Relaxed structures: Ge5S4Se6

Biaxial strain was applied to Ge5S4Se6 in the (0001) plane. Positive strain is tensile. The atoms and the rest of the lattice relaxed, so that the only stress is the imposed one.

Ge5S4Se6 (P-3m1), relaxed in LDA (GPAW):
{"group": "P-3m1", "cell": {"a": 3.479, "c": 28.997}, "sites": [["Ge", "1b", 0, 0, 0.5], ["Ge", "2c", 0, 0, 0.1039], ["Ge", "2c", 0, 0, 0.3017], ["S", "2d", "1/3", "2/3", 0.5469], ["S", "2d", "1/3", "2/3", 0.7457], ["Se", "2d", "1/3", "2/3", 0.1564], ["Se", "2d", "1/3", "2/3", 0.3537], ["Se", "2d", "1/3", "2/3", 0.949]]}

Ge5S4Se6 (P-3m1), relaxed in vdW-DF-C09 (SIESTA):
{"group": "P-3m1", "cell": {"a": 3.556, "c": 28.9}, "sites": [["Ge", "1b", 0, 0, 0.5], ["Ge", "2c", 0, 0, 0.1045], ["Ge", "2c", 0, 0, 0.3018], ["S", "2d", "1/3", "2/3", 0.5481], ["S", "2d", "1/3", "2/3", 0.7467], ["Se", "2d", "1/3", "2/3", 0.1582], ["Se", "2d", "1/3", "2/3", 0.3551], ["Se", "2d", "1/3", "2/3", 0.9497]]}

Ge5S4Se6 (P-3m1), +1.2% biaxial strain in the (0001) plane, relaxed in rev-vdW-DF2 (VASP):
{"group": "P-3m1", "cell": {"a": 3.586, "c": 29.542}, "sites": [["Ge", "1b", 0, 0, 0.5], ["Ge", "2c", 0, 0, 0.1036], ["Ge", "2c", 0, 0, 0.3016], ["S", "2d", "1/3", "2/3", 0.5462], ["S", "2d", "1/3", "2/3", 0.7451], ["Se", "2d", "1/3", "2/3", 0.1555], ["Se", "2d", "1/3", "2/3", 0.3529], ["Se", "2d", "1/3", "2/3", 0.9487]]}

Ge5S4Se6 (P-3m1), +1.2% biaxial strain in the (0001) plane, relaxed in LDA (GPAW):
{"group": "P-3m1", "cell": {"a": 3.52, "c": 28.487}, "sites": [["Ge", "1b", 0, 0, 0.5], ["Ge", "2c", 0, 0, 0.104], ["Ge", "2c", 0, 0, 0.3017], ["S", "2d", "1/3", "2/3", 0.5474], ["S", "2d", "1/3", "2/3", 0.7462], ["Se", "2d", "1/3", "2/3", 0.157], ["Se", "2d", "1/3", "2/3", 0.3541], ["Se", "2d", "1/3", "2/3", 0.9494]]}

Ge5S4Se6 (P-3m1), +1.2% biaxial strain in the (0001) plane, relaxed in vdW-DF-C09 (SIESTA):
{"group": "P-3m1", "cell": {"a": 3.599, "c": 28.35}, "sites": [["Ge", "1b", 0, 0, 0.5], ["Ge", "2c", 0, 0, 0.1047], ["Ge", "2c", 0, 0, 0.3019], ["S", "2d", "1/3", "2/3", 0.5486], ["S", "2d", "1/3", "2/3", 0.7472], ["Se", "2d", "1/3", "2/3", 0.159], ["Se", "2d", "1/3", "2/3", 0.3557], ["Se", "2d", "1/3", "2/3", 0.9499]]}

Ge5S4Se6 (P-3m1), +2.4% biaxial strain in the (0001) plane, relaxed in rev-vdW-DF2 (VASP):
{"group": "P-3m1", "cell": {"a": 3.628, "c": 29.036}, "sites": [["Ge", "1b", 0, 0, 0.5], ["Ge", "2c", 0, 0, 0.1042], ["Ge", "2c", 0, 0, 0.3018], ["S", "2d", "1/3", "2/3", 0.5466], ["S", "2d", "1/3", "2/3", 0.7454], ["Se", "2d", "1/3", "2/3", 0.1565], ["Se", "2d", "1/3", "2/3", 0.3536], ["Se", "2d", "1/3", "2/3", 0.9486]]}

Ge5S4Se6 (P-3m1), +2.4% biaxial strain in the (0001) plane, relaxed in LDA (GPAW):
{"group": "P-3m1", "cell": {"a": 3.562, "c": 27.729}, "sites": [["Ge", "1b", 0, 0, 0.5], ["Ge", "2c", 0, 0, 0.1043], ["Ge", "2c", 0, 0, 0.3014], ["S", "2d", "1/3", "2/3", 0.5482], ["S", "2d", "1/3", "2/3", 0.7474], ["Se", "2d", "1/3", "2/3", 0.1582], ["Se", "2d", "1/3", "2/3", 0.3547], ["Se", "2d", "1/3", "2/3", 0.9499]]}

Ge5S4Se6 (P-3m1), +2.4% biaxial strain in the (0001) plane, relaxed in vdW-DF-C09 (SIESTA):
{"group": "P-3m1", "cell": {"a": 3.641, "c": 27.711}, "sites": [["Ge", "1b", 0, 0, 0.5], ["Ge", "2c", 0, 0, 0.1051], ["Ge", "2c", 0, 0, 0.302], ["S", "2d", "1/3", "2/3", 0.5493], ["S", "2d", "1/3", "2/3", 0.7478], ["Se", "2d", "1/3", "2/3", 0.1601], ["Se", "2d", "1/3", "2/3", 0.3567], ["Se", "2d", "1/3", "2/3", 0.9502]]}

Ge5S4Se6 (P-3m1), +3.6% biaxial strain in the (0001) plane, relaxed in rev-vdW-DF2 (VASP):
{"group": "P-3m1", "cell": {"a": 3.671, "c": 28.188}, "sites": [["Ge", "1b", 0, 0, 0.5], ["Ge", "2c", 0, 0, 0.1039], ["Ge", "2c", 0, 0, 0.3007], ["S", "2d", "1/3", "2/3", 0.5476], ["S", "2d", "1/3", "2/3", 0.7476], ["Se", "2d", "1/3", "2/3", 0.1572], ["Se", "2d", "1/3", "2/3", 0.3535], ["Se", "2d", "1/3", "2/3", 0.9497]]}

Ge5S4Se6 (P-3m1), +3.6% biaxial strain in the (0001) plane, relaxed in LDA (GPAW):
{"group": "P-3m1", "cell": {"a": 3.604, "c": 26.983}, "sites": [["Ge", "1b", 0, 0, 0.5], ["Ge", "2c", 0, 0, 0.1046], ["Ge", "2c", 0, 0, 0.3001], ["S", "2d", "1/3", "2/3", 0.5491], ["S", "2d", "1/3", "2/3", 0.7498], ["Se", "2d", "1/3", "2/3", 0.1594], ["Se", "2d", "1/3", "2/3", 0.3543], ["Se", "2d", "1/3", "2/3", 0.9505]]}

Ge5S4Se6 (P-3m1), +3.6% biaxial strain in the (0001) plane, relaxed in vdW-DF-C09 (SIESTA):
{"group": "P-3m1", "cell": {"a": 3.684, "c": 26.944}, "sites": [["Ge", "1b", 0, 0, 0.5], ["Ge", "2c", 0, 0, 0.1056], ["Ge", "2c", 0, 0, 0.3016], ["S", "2d", "1/3", "2/3", 0.5504], ["S", "2d", "1/3", "2/3", 0.7494], ["Se", "2d", "1/3", "2/3", 0.1619], ["Se", "2d", "1/3", "2/3", 0.3574], ["Se", "2d", "1/3", "2/3", 0.9508]]}

Ge5S4Se6 (P-3m1), +3.6% biaxial strain in the (0001) plane, other dimensions held, relaxed in rev-vdW-DF2 (VASP):
{"group": "P-3m1", "cell": {"a": 3.671, "c": 29.885}, "sites": [["Ge", "1b", 0, 0, 0.5], ["Ge", "2c", 0, 0, 0.1038], ["Ge", "2c", 0, 0, 0.3013], ["S", "2d", "1/3", "2/3", 0.5451], ["S", "2d", "1/3", "2/3", 0.7444], ["Se", "2d", "1/3", "2/3", 0.1545], ["Se", "2d", "1/3", "2/3", 0.3514], ["Se", "2d", "1/3", "2/3", 0.9473]]}

Ge5S4Se6 (P-3m1), +3.6% biaxial strain in the (0001) plane, other dimensions held, relaxed in LDA (GPAW):
{"group": "P-3m1", "cell": {"a": 3.604, "c": 29.001}, "sites": [["Ge", "1b", 0, 0, 0.5], ["Ge", "2c", 0, 0, 0.1043], ["Ge", "2c", 0, 0, 0.3009], ["S", "2d", "1/3", "2/3", 0.5458], ["S", "2d", "1/3", "2/3", 0.7456], ["Se", "2d", "1/3", "2/3", 0.1557], ["Se", "2d", "1/3", "2/3", 0.3517], ["Se", "2d", "1/3", "2/3", 0.9475]]}

Ge5S4Se6 (P-3m1), +3.6% biaxial strain in the (0001) plane, other dimensions held, relaxed in vdW-DF-C09 (SIESTA):
{"group": "P-3m1", "cell": {"a": 3.684, "c": 28.92}, "sites": [["Ge", "1b", 0, 0, 0.5], ["Ge", "2c", 0, 0, 0.1054], ["Ge", "2c", 0, 0, 0.3017], ["S", "2d", "1/3", "2/3", 0.5472], ["S", "2d", "1/3", "2/3", 0.7461], ["Se", "2d", "1/3", "2/3", 0.1581], ["Se", "2d", "1/3", "2/3", 0.3539], ["Se", "2d", "1/3", "2/3", 0.9475]]}
